Ba3Sc2ZrSO8 (C2/m)

This crystal was derived from Ba3Sc2ZrO9 (P-3m1) by replacing 11.1% of the O by S in an ordered pattern.

The geometry is from r2SCAN (our DFT code, 500 eV cutoff) under symmetry constraints. Values from the hybrid HSE06 (our DFT code) and PBEsol (our DFT code) follow a separate relaxation.

Computing times, on virtual CPUs of a shared AMD EPYC server
Method | k-points | One run
r2SCAN (our DFT code) | 6×6×5 | 3 min on 1 CPU
PBEsol (our DFT code) | 6×6×5 | 84 s on 1 CPU
MS-PBEl (VASP) | 6×6×5 | not given
r2SCAN (our DFT code, second run) | 6×6×5 | 88 s on 1 CPU
HSE06 (our DFT code) | 6×6×5 | 2.8 min on 8 CPUs
One run is the wall time to compute the 15-atom cell from scratch, at fixed geometry with those k-points, plus any analysis of its bands, orbitals and charges, which differs between methods.

A machine-learned potential finds that this structure, once disturbed, distorts and gains at least 50 meV per atom. The formation energy's elemental references include the S8 molecule. HSE06 tends to make a metal's bands too wide and its moments too large, so a GGA is often nearer to measurement. The density of states is a broadened average over interpolated bands, and can be 20% or more from the value at the Fermi level itself.

{"space_group": "C2/m (No. 12)", "abc_angstrom": [10.353, 5.95, 7.657], "angles": [90, 93.56, 90], "sites": [["S", "2b", 0, 0.5, 0], ["O", "4e", 0.25, 0.25, 0], ["O", "8j", 0.1037, 0.2514, 0.644], ["O", "4i", 0.1434, 0, 0.3164], ["Sc", "4i", 0.3088, 0, 0.1984], ["Zr", "2c", 0, 0, 0.5], ["Ba", "2a", 0, 0, 0], ["Ba", "4i", 0.3329, 0, 0.6499]]}

Property | Method and value
Formation energy (eV/atom) | r2SCAN gives −3.080, HSE06 gives −2.868, PBEsol gives −2.901
Volume per atom (Å³) | r2SCAN gives 15.69, HSE06 gives 15.60, PBEsol gives 15.33
Bulk modulus (GPa) | PBEsol gives 123
Density of states within 0.4 eV of E_F (states/eV per atom) | r2SCAN gives 0.52, HSE06 gives 0.20, PBEsol gives 0.54
Shear modulus (GPa) | PBEsol gives 59
Debye temperature from elasticity (K) | PBEsol gives 440

It has no band gap in r2SCAN, and the states at the Fermi level are mainly O p. It has none in HSE06 either.

At 0 K, r2SCAN finds no imaginary vibration at the zone centre, though PBEsol finds a vibration that is very soft or unstable.